Crystal record: Y4IrO3 (Cmmm)

Y4IrO3 was built from Y4IrS3 (Cmmm) by replacing S by O.

r2SCAN: meta-GGA DFT (VASP), gave the structure
PBEsol: plane-wave DFT (Quantum ESPRESSO), relaxed for itself
SevenNet-0: machine-learned potential, relaxed for itself

Computing times, on virtual CPUs of a shared Intel Xeon server
Method | k-points | One run
r2SCAN (VASP) | 6×6×10 | not given
r2SCAN (GPAW) | 6×6×10 | 10 min on 8 CPUs
PBEsol (Quantum ESPRESSO) | 6×6×10 | not given
TM (VASP) | 6×6×10 | not given
SevenNet-0 | n/a | under 1 s on 1 CPU
One run is the wall time to compute the 8-atom cell from scratch, at fixed geometry with those k-points, plus any analysis of its bands, orbitals and charges, which differs between methods.

A machine-learned potential finds that this structure, once disturbed, distorts and gains at least 141 meV per atom. The density of states is a broadened average over interpolated bands, and can be 20% or more from the value at the Fermi level itself.

The crystal is orthorhombic (Cmmm). Its primitive cell in fractional coordinates:
a, b, c = 6.299, 6.299, 3.544 Å; α, β, γ = 90°, 90°, 109.22°
O 0 0 0.5
O 0 0.5 0
O 0.5 0 0
Y 0.2284 0.2284 0
Y 0.7716 0.7716 0
Y 0.7561 0.2439 0.5
Y 0.2439 0.7561 0.5
Ir 0.5 0.5 0.5

Property | Method and value
Formation energy (eV/atom) | r2SCAN gives −2.325, PBEsol gives −2.174, SevenNet-0 gives −2.177
Volume per atom (Å³) | r2SCAN gives 16.60, PBEsol gives 16.07, SevenNet-0 gives 16.52
Bulk modulus (GPa) | SevenNet-0 gives 133
Density of states at E_F (states/eV per atom) | r2SCAN gives 0.59, PBEsol gives 0.54

It has no band gap in r2SCAN.

At 0 K, SevenNet-0 finds it unstable, with imaginary vibration at the zone centre (down to 66i cm⁻¹).